Tetragonal Pu4LaCo3 from first principles

This crystal was modelled from Pu4CeCo3 (I4/mcm) by replacing Ce by La.

Our DFT code relaxed the cell in PBEsol, with our DFT code's soft PAW datasets, plane waves to 420 eV, Gaussian smearing of 0.1 eV. That geometry also served for PBEsol+SOC (VASP).

Computing times, on virtual CPUs of a shared AMD EPYC server
Method | k-points | One run
PBEsol (our DFT code) | 6×6×6 | 2.3 min on 12 CPUs
PBEsol+SOC (VASP) | 6×6×6 | not given
r2SCAN (our DFT code) | 6×6×6 | 68 s on 16 CPUs
One run is the wall time to compute the 16-atom cell from scratch, at fixed geometry with those k-points, plus any analysis of its bands, orbitals and charges, which differs between methods.

A machine-learned potential finds that this structure, once disturbed, distorts and gains at least 57 meV per atom. In compounds of U, Np and Pu the orbital moment opposes the spin and is usually the larger, so a spin moment doesn't compare with a measured moment. Several 5f metals to which DFT gives moments, such as δ-Pu and UAl2, really have no magnetic order. Spin-orbit coupling is strong in a 5f shell, and a method leaves it out unless its name or settings say otherwise. Spin-orbit coupling splits 5f bands by about 1 eV, so the gaps, masses and densities of states of a method without it are rough. PBEsol: Without a Hubbard U, the 5f levels lie too near the Fermi level, and PBEsol's volumes for magnetic 5f compounds are typically 4 to 5% below the measured ones. PBEsol+SOC: Without a Hubbard U, the 5f levels lie too near the Fermi level. The density of states is a broadened average over interpolated bands, and can be 20% or more from the value at the Fermi level itself. The spins were started parallel, and another order may lie lower.

data_Pu4LaCo3
_symmetry_space_group_name_H-M 'I4/mcm'
_symmetry_Int_Tables_number 140
_cell_length_a 10.272
_cell_length_b 10.272
_cell_length_c 5.847
_cell_angle_alpha 90
_cell_angle_beta 90
_cell_angle_gamma 90
loop_
_atom_site_label
_atom_site_fract_x
_atom_site_fract_y
_atom_site_fract_z
Co1 0.3324 0.1676 0
Co2 0 0 0.25
La1 0 0.5 0.25
Pu1 0.0868 0.2117 0

Property | Method and value
Spin moment per atom (μB) | PBEsol+SOC gives 2.19
Density of states within 0.4 eV of E_F (states/eV per atom) | PBEsol+SOC gives 2.68

The machine-learned potential SevenNet-0 has no result, as it shrinks the cell's volume by over 3%, and such a cell with this element isn't given.